Magnetic moments of TmTbFe17 (R3m)

The starting structure is that of GdSmCo17 (R3m), with Sm replaced by Tb, Co replaced by Fe, and Gd replaced by Tm.

Method
VASP relaxed the atoms and the lattice in PBE, with PBE PAW potentials (Fe_pv, Tb_3, Tm_3), a 520 eV cutoff, Gaussian smearing of 0.1 eV and 4×4×4 k-points along the computed cell's own vectors. The spins are collinear and spin–orbit coupling is left out, so no moment has an orbital part. An atom's moment is the part within a sphere round it, so the atoms' moments needn't add up to the cell's. In a test, such moments on V to Ni lay typically 0.2 to 0.4 μB from measured ordered moments.

Computing times, on virtual CPUs of a shared Intel Xeon server
Method | k-points | Work | Runs | Total CPU time
PBE (VASP) | 4×4×4 | 1 cell of 19 atoms, relaxed | 2 | 78 min
A total includes any relaxation, mostly from another method's geometry, and further runs for band edges, spin states, other properties or references, whose cells and meshes can differ.

The 4f electrons of Tb are frozen in the core, as in Tb³⁺, so no computed moment includes theirs. By Hund's rules the free ion has 9 μB, from spin and orbit together, and a crystal's field can lower that. The 4f electrons of Tm are frozen in the core, as in Tm³⁺, so no computed moment includes theirs. By Hund's rules the free ion has 7 μB, from spin and orbit together, and a crystal's field can lower that. The PBE formation energy is against the pure elements, each relaxed by the same method, and has no fitted corrections. In a test on known compounds, such values lay typically 0.05 eV per atom from measured enthalpies, and over 0.18 in one case of ten. It doesn't show whether the crystal is stable against other compounds.

Structure
The crystal is trigonal, R3m (No. 160, hexagonal axes), with a = 8.412 Å, c = 12.385 Å. These and the sites are of the conventional cell, and the computed one has 19 atoms.

Element | Site | Position | Spin moment in PBE, without the 4f electrons of Tb and Tm (μB)
Fe | 18c | 0.3686, 0.0346, 0.3333 | 2.42
Fe | 9b | 0.1672, 0.3343, 0.1754 | 2.21
Fe | 9b | 0.0002, 0.5001, 0.1581 | 2.20
Fe | 9b | 0.3338, 0.1669, 0.1665 | 2.02
Fe | 3a | 0, 0, 0.9036 | 2.65
Fe | 3a | 0, 0, 0.0958 | 2.65
Tb | 3a | 0, 0, 0.3406 | −0.41
Tm | 3a | 0, 0, 0.6600 | −0.46

Results
Property | Method and value
Net spin moment of the 19-atom cell, without the 4f electrons of Tb and Tm | PBE gives 37.68 μB
Formation energy | PBE gives −0.011 eV/atom
Volume | PBE gives 13.31 Å³ per atom

In PBE the state given has antiparallel spins that don't cancel, and no gap or one of under 0.1 eV. Its spins started with sizes of 3 μB on Fe. The crystal was relaxed from a start with parallel spins. No other order was tried, so the true one is left open. The relaxation kept the symmetry of the atoms and their starting spins. Any distortions of under 0.02 Å were then averaged out.